Computed properties of In2Al3N4As (R3m)

This crystal was built from In2Ga3P4As (R3m; itself made from GaP by substitution) by replacing Ga by Al, then replacing P by N.

Method
r2SCAN: meta-GGA DFT (our DFT code), gave the structure
HSE06: hybrid DFT (our DFT code), relaxed for itself
PBEsol: plane-wave DFT (our DFT code), relaxed for itself

Computing times, on virtual CPUs of a shared AMD EPYC server
Method | k-points | One run
r2SCAN (our DFT code) | 10×10×10 | 2 min on 1 CPU
PBEsol (our DFT code) | 10×10×10 | 73 s on 1 CPU
MN15-L (VASP) | 10×10×10 | not given
HSE06 (our DFT code) | 10×10×10 | 60 s on 16 CPUs
One run is the wall time to compute the 10-atom cell from scratch, at fixed geometry with those k-points, plus any analysis of its bands, orbitals and charges, which differs between methods.

An atom moved by 1.0 Å as the cell relaxed, so its bonds may not be those that it was built with. The cell's proportions changed by 26% as it relaxed. A machine-learned potential finds that this structure, once disturbed, distorts and gains at least 36 meV per atom. HSE06 tends to make a metal's bands too wide and its moments too large, so a GGA is often nearer to measurement. The density of states is a broadened average over interpolated bands, and can be 20% or more from the value at the Fermi level itself.

Properties
Property | r2SCAN | HSE06 | PBEsol
Formation energy (eV/atom) | −0.737 | −0.618 | −0.636
Volume per atom (Å³) | 14.44 | 14.37 | 14.15
Density of states at E_F (states/eV per atom) | 0.11 | 0.09 | 0.11
Highest phonon at Γ (cm⁻¹) | 782 | n/a | 750

It has no band gap in r2SCAN. It has none in HSE06 either. Local-orbital BLYP in the program SIESTA disagrees on the volume per atom, giving 16.22 Å³.

Stability
At 0 K, r2SCAN finds no imaginary vibration at the zone centre, though the machine-learned potential PET-OMAD-S finds it unstable against strain.

Structure
Trigonal, R3m (No. 160, hexagonal axes), with a = 3.160 Å, c = 50.067 Å
N 3a (0, 0, 0.0671), 3a (0, 0, 0.4634), 3a (0, 0, 0.8462), 3a (0, 0, 0.2295)
Al 3a (0, 0, 0.8083), 3a (0, 0, 0.1916), 3a (0, 0, 0.5751)
As 3a (0, 0, 0.6254)
In 3a (0, 0, 0.0238), 3a (0, 0, 0.4196)